Trigonal Ti2Mo5CrN8 from first principles

The starting structure is that of MoN (P6_3/mmc), with 1/8 of the Mo replaced by Cr and 1/4 of the Mo replaced by Ti in one ordered arrangement.

How was it computed?
We optimised the atoms and lattice with plane-wave PBE in VASP, keeping the symmetry. For comparison we relaxed it with the machine-learned potential PET-OMat-S.

Computing times, on virtual CPUs of a shared server
Method | k-points | One run
PBE (VASP) | 12×12×2 | 4.8 min on 8 CPUs
PET-OMat-S | n/a | under 1 s on 1 CPU
One run is the wall time to compute the 16-atom cell from scratch, at fixed geometry with those k-points, plus any analysis of its bands, orbitals and charges, which differs between methods.

The density of states is a broadened average over interpolated bands, and can be 20% or more from the value at the Fermi level itself. The properties listed below are for a state with no moment on Cr.

Where are the atoms?
Trigonal, P3m1 (No. 156), with a = 2.849 Å, c = 22.279 Å
N 1b (1/3, 2/3, 0.1780), 1c (2/3, 1/3, 0.3088), 1c (2/3, 1/3, 0.4323), 1b (1/3, 2/3, 0.0652), 1b (1/3, 2/3, 0.6879), 1c (2/3, 1/3, 0.8190), 1c (2/3, 1/3, 0.9434), 1b (1/3, 2/3, 0.5649)
Ti 1a (0, 0, 0.0030), 1a (0, 0, 0.8815)
Cr 1a (0, 0, 0.1211)
Mo 1a (0, 0, 0.3704), 1a (0, 0, 0.2418), 1a (0, 0, 0.6272), 1a (0, 0, 0.7566), 1a (0, 0, 0.4989)

What is known of its stability?
At 0 K, PET-OMat-S finds no imaginary vibration in a supercell of 64 atoms.

What does the calculation predict?
Formation energy (eV/atom): PBE gives −0.672, PET-OMat-S gives −0.743
Volume per atom (Å³): PBE gives 9.79, PET-OMat-S gives 9.77
Bulk modulus (GPa): PET-OMat-S gives 310
Density of states within 0.4 eV of E_F (states/eV per atom): PBE gives 0.55

It has no band gap in PBE, and the states at the Fermi level are mainly Mo d, Ti d and Cr d.